Relaxed structures: ZnS

In ZnS, every Zn atom was replaced by Mg, Hg or Pb. Each began in the structure of ZnS, and the atoms and the lattice relaxed within its symmetry.

ZnS (R3m), relaxed in r2SCAN+rVV10 (our DFT code):
{"group": "R3m", "cell": {"a": 3.792, "c": 27.972}, "sites": [["S", "3a", 0, 0, 0.0833], ["S", "3a", 0, 0, 0.3054], ["S", "3a", 0, 0, 0.5279], ["Zn", "3a", 0, 0, 0.0001], ["Zn", "3a", 0, 0, 0.2224], ["Zn", "3a", 0, 0, 0.4447]]}

ZnS (R3m), relaxed in HISS (our DFT code):
{"group": "R3m", "cell": {"a": 3.809, "c": 28.062}, "sites": [["S", "3a", 0, 0, 0.0834], ["S", "3a", 0, 0, 0.3055], ["S", "3a", 0, 0, 0.5279], ["Zn", "3a", 0, 0, 0], ["Zn", "3a", 0, 0, 0.2223], ["Zn", "3a", 0, 0, 0.4446]]}

ZnS (R3m), relaxed in WC (SIESTA):
{"group": "R3m", "cell": {"a": 3.81, "c": 28.088}, "sites": [["S", "3a", 0, 0, 0.4721], ["S", "3a", 0, 0, 0.6945], ["S", "3a", 0, 0, 0.9167], ["Zn", "3a", 0, 0, 0.5554], ["Zn", "3a", 0, 0, 0.7777], ["Zn", "3a", 0, 0, 0]]}

MgS (R3m), relaxed in r2SCAN (our DFT code):
{"group": "R3m", "cell": {"a": 4.019, "c": 29.195}, "sites": [["Mg", "3a", 0, 0, 0.0001], ["Mg", "3a", 0, 0, 0.5559], ["Mg", "3a", 0, 0, 0.7784], ["S", "3a", 0, 0, 0.4718], ["S", "3a", 0, 0, 0.6941], ["S", "3a", 0, 0, 0.9161]]}

MgS (R3m), relaxed in r2SCAN+rVV10 (our DFT code):
{"group": "R3m", "cell": {"a": 4.009, "c": 29.114}, "sites": [["Mg", "3a", 0, 0, 0.2216], ["Mg", "3a", 0, 0, 0.4441], ["Mg", "3a", 0, 0, 0.9999], ["S", "3a", 0, 0, 0.0839], ["S", "3a", 0, 0, 0.3059], ["S", "3a", 0, 0, 0.5282]]}

MgS (R3m), relaxed in HSE06 (our DFT code):
{"group": "R3m", "cell": {"a": 4.021, "c": 29.18}, "sites": [["Mg", "3a", 0, 0, 0.2216], ["Mg", "3a", 0, 0, 0.4441], ["Mg", "3a", 0, 0, 0.9999], ["S", "3a", 0, 0, 0.084], ["S", "3a", 0, 0, 0.306], ["S", "3a", 0, 0, 0.5282]]}

MgS (R3m), relaxed in HISS (our DFT code):
{"group": "R3m", "cell": {"a": 4.01, "c": 29.106}, "sites": [["Mg", "3a", 0, 0, 0.0001], ["Mg", "3a", 0, 0, 0.5559], ["Mg", "3a", 0, 0, 0.7784], ["S", "3a", 0, 0, 0.4718], ["S", "3a", 0, 0, 0.6941], ["S", "3a", 0, 0, 0.916]]}

HgS (R3m), relaxed in r2SCAN+rVV10 (our DFT code):
{"group": "R3m", "cell": {"a": 4.169, "c": 30.63}, "sites": [["Hg", "3a", 0, 0, 0], ["Hg", "3a", 0, 0, 0.5555], ["Hg", "3a", 0, 0, 0.7778], ["S", "3a", 0, 0, 0.472], ["S", "3a", 0, 0, 0.6944], ["S", "3a", 0, 0, 0.9165]]}

HgS (R3m), relaxed in HISS (our DFT code):
{"group": "R3m", "cell": {"a": 4.159, "c": 30.522}, "sites": [["Hg", "3a", 0, 0, 0.2221], ["Hg", "3a", 0, 0, 0.4444], ["Hg", "3a", 0, 0, 0.9999], ["S", "3a", 0, 0, 0.0836], ["S", "3a", 0, 0, 0.3057], ["S", "3a", 0, 0, 0.528]]}

PbS (R3m), unstable to distortion according to a learned potential, relaxed in r2SCAN (our DFT code):
{"group": "R3m", "cell": {"a": 4.997, "c": 26.513}, "sites": [["Pb", "3a", 0, 0, 0.0136], ["Pb", "3a", 0, 0, 0.5657], ["Pb", "3a", 0, 0, 0.7871], ["S", "3a", 0, 0, 0.4578], ["S", "3a", 0, 0, 0.6816], ["S", "3a", 0, 0, 0.9104]]}

PbS (R3m), unstable to distortion according to a learned potential, relaxed in PBEsol (our DFT code):
{"group": "R3m", "cell": {"a": 4.942, "c": 26.062}, "sites": [["Pb", "3a", 0, 0, 0.2116], ["Pb", "3a", 0, 0, 0.4339], ["Pb", "3a", 0, 0, 0.985], ["S", "3a", 0, 0, 0.0905], ["S", "3a", 0, 0, 0.3188], ["S", "3a", 0, 0, 0.5438]]}

PbS (R3m), unstable to distortion according to a learned potential, relaxed in r2SCAN+rVV10 (our DFT code):
{"group": "R3m", "cell": {"a": 4.967, "c": 26.123}, "sites": [["Pb", "3a", 0, 0, 0.0158], ["Pb", "3a", 0, 0, 0.5659], ["Pb", "3a", 0, 0, 0.7878], ["S", "3a", 0, 0, 0.4553], ["S", "3a", 0, 0, 0.6808], ["S", "3a", 0, 0, 0.9106]]}

PbS (R3m), unstable to distortion according to a learned potential, relaxed in HSE06 (our DFT code):
{"group": "R3m", "cell": {"a": 5.001, "c": 26.698}, "sites": [["Pb", "3a", 0, 0, 0.2131], ["Pb", "3a", 0, 0, 0.4345], ["Pb", "3a", 0, 0, 0.9882], ["S", "3a", 0, 0, 0.09], ["S", "3a", 0, 0, 0.3177], ["S", "3a", 0, 0, 0.5402]]}

PbS (R3m), unstable to distortion according to a learned potential, relaxed in HISS (our DFT code):
{"group": "R3m", "cell": {"a": 4.985, "c": 26.451}, "sites": [["Pb", "3a", 0, 0, 0.2135], ["Pb", "3a", 0, 0, 0.4346], ["Pb", "3a", 0, 0, 0.9874], ["S", "3a", 0, 0, 0.0893], ["S", "3a", 0, 0, 0.3179], ["S", "3a", 0, 0, 0.541]]}

PbS (R3m), unstable to distortion according to a learned potential, relaxed in WC (SIESTA):
{"group": "R3m", "cell": {"a": 4.977, "c": 26.085}, "sites": [["Pb", "3a", 0, 0, 0.0166], ["Pb", "3a", 0, 0, 0.5662], ["Pb", "3a", 0, 0, 0.7895], ["S", "3a", 0, 0, 0.4543], ["S", "3a", 0, 0, 0.6807], ["S", "3a", 0, 0, 0.9089]]}
